Relaxed structures: Sr2NiWO6

In Sr2NiWO6, one O atom in 18 (6-fold site) was replaced by N, F or Cl. All runs used one cell of 30 atoms, in which the atoms and the lattice relaxed.

N substituting for O (6-fold site) in Sr2NiWO6 (I4/m), 1 in 18, spin-polarized, relaxed in PBEsol (VASP):
30
Lattice="0 5.5215 0 5.5215 0 0 2.7607 2.7607 -11.7277" pbc="T T T"
Ni 2.761 2.761 -11.684
N 2.761 2.761 -9.792
O 5.521 5.521 -9.823
Sr 5.521 2.761 -9.741
Sr 2.761 5.521 -9.741
W 2.761 2.761 -7.947
O 6.753 3.955 -7.794
O 3.955 4.29 -7.794
Ni 5.521 5.521 -7.818
O 7.088 6.753 -7.794
O 4.29 7.088 -7.794
O 2.761 2.761 -5.896
Sr 5.521 2.761 -5.908
Sr 2.761 5.521 -5.908
O 5.521 5.521 -5.8
O 3.994 1.165 -3.883
O 1.165 1.527 -3.883
Ni 2.761 2.761 -3.937
O 4.356 3.994 -3.883
O 1.527 4.356 -3.883
W 5.521 5.521 -3.903
Sr 5.521 2.761 -1.969
Sr 2.761 5.521 -1.969
O 2.761 2.761 -1.926
O 5.521 5.521 -1.949
O 1.601 1.224 -0.009
O 4.298 1.601 -0.009
W 2.761 2.761 -0.004
O 1.224 3.92 -0.009
O 3.92 4.298 -0.009

F substituting for O (6-fold site) in Sr2NiWO6 (I4/m), 1 in 18, spin-polarized, relaxed in PBEsol (VASP):
30
Lattice="0 5.5017 0 5.5017 0 0 2.7509 2.7509 -12.1246" pbc="T T T"
O 4.383 3.93 -12.107
O 7.073 4.383 -12.107
W 5.502 5.502 -12.116
O 3.93 6.621 -12.107
O 6.621 7.073 -12.107
O 5.502 5.502 -10.18
Sr 5.502 2.751 -10.13
Sr 2.751 5.502 -10.13
F 2.751 2.751 -10.048
O 6.7 3.83 -8.12
O 3.83 4.303 -8.12
Ni 5.502 5.502 -8.109
O 7.173 6.7 -8.12
O 4.303 7.173 -8.12
W 2.751 2.751 -7.903
O 2.751 2.751 -6.068
Sr 5.502 2.751 -5.998
Sr 2.751 5.502 -5.998
O 5.502 5.502 -6.01
O 3.928 1.108 -4.06
O 1.108 1.574 -4.06
O 4.394 3.928 -4.06
O 1.574 4.394 -4.06
W 5.502 5.502 -4.058
Ni 2.751 2.751 -3.971
O 5.502 5.502 -2.143
Sr 5.502 2.751 -2.016
Sr 2.751 5.502 -2.016
O 2.751 2.751 -1.924
Ni 5.502 5.502 -0.155

Cl substituting for O (6-fold site) in Sr2NiWO6 (I4/m), 1 in 18, spin-polarized, relaxed in PBEsol (VASP):
30
Lattice="0 5.5291 0 5.5291 0 0 2.7645 2.7645 -12.3711" pbc="T T T"
O 5.529 5.529 -10.45
Cl 2.765 2.765 -10.419
Sr 5.529 2.765 -10.313
Sr 2.765 5.529 -10.313
O 6.731 3.837 -8.185
O 3.837 4.327 -8.185
Ni 5.529 5.529 -8.213
O 7.221 6.731 -8.185
O 4.327 7.221 -8.185
W 2.765 2.765 -7.935
O 2.765 2.765 -6.1
Sr 5.529 2.765 -6.063
Sr 2.765 5.529 -6.063
O 5.529 5.529 -6.089
O 3.964 1.125 -4.139
O 1.125 1.565 -4.139
O 4.404 3.964 -4.139
O 1.565 4.404 -4.139
W 5.529 5.529 -4.146
Ni 2.765 2.765 -4.031
O 5.529 5.529 -2.234
Sr 5.529 2.765 -2.093
Sr 2.765 5.529 -2.093
O 2.765 2.765 -1.99
Ni 5.529 5.529 -0.292
O 1.709 1.152 -0.069
O 4.377 1.709 -0.069
O 1.152 3.82 -0.069
O 3.82 4.377 -0.069
W 2.765 2.765 -0.046
